Computed properties of In4GaAs5 (R3m)

The starting structure is that of InAs (F-43m), with 1/5 of the In replaced by Ga in one ordered arrangement.

We optimised the atoms and lattice with plane-wave PBEsol in VASP, keeping the symmetry. For comparison we relaxed it with the machine-learned potential SevenNet-l3i5.

Computing times, on virtual CPUs of a shared server
Method | k-points | One run
PBEsol (VASP) | 7×7×7 | 4.5 min on 2 CPUs
SevenNet-l3i5 | n/a | under 1 s on 1 CPU
One run is the wall time to compute the 10-atom cell from scratch, at fixed geometry with those k-points, plus any analysis of its bands, orbitals and charges, which differs between methods.

The crystal is trigonal, R3m (No. 160, hexagonal axes), with a = 4.249 Å, c = 52.076 Å. Its sites are Ga 3a (0, 0, 0.4499); As 3a (0, 0, 0.0015), 3a (0, 0, 0.6001), 3a (0, 0, 0.1988), 3a (0, 0, 0.7971), 3a (0, 0, 0.4028); In 3a (0, 0, 0.6506), 3a (0, 0, 0.2493), 3a (0, 0, 0.8479), 3a (0, 0, 0.0520). In has 4 As at 2.62 to 2.64 Å; Ga has 4 As at 2.46 to 2.56 Å.

Formation energy (eV/atom): PBEsol gives −0.200, SevenNet-l3i5 gives −0.243
Volume per atom (Å³): PBEsol gives 27.15, SevenNet-l3i5 gives 28.50
Bulk modulus (GPa): PBEsol gives 57, SevenNet-l3i5 gives 50
Shear modulus (GPa): PBEsol gives 27, SevenNet-l3i5 gives 22
Highest TO phonon at Γ (cm⁻¹): PBEsol gives 249, SevenNet-l3i5 gives 219

It has no band gap in PBEsol.

The measured band gap is 0.54 eV at 12 K (Bergstrom, 2010; the middle of 3 reports; on samples of about this composition whose sites are disordered), while PBEsol gives 0.00 eV.

At 0 K, PBEsol finds no imaginary vibration at the zone centre.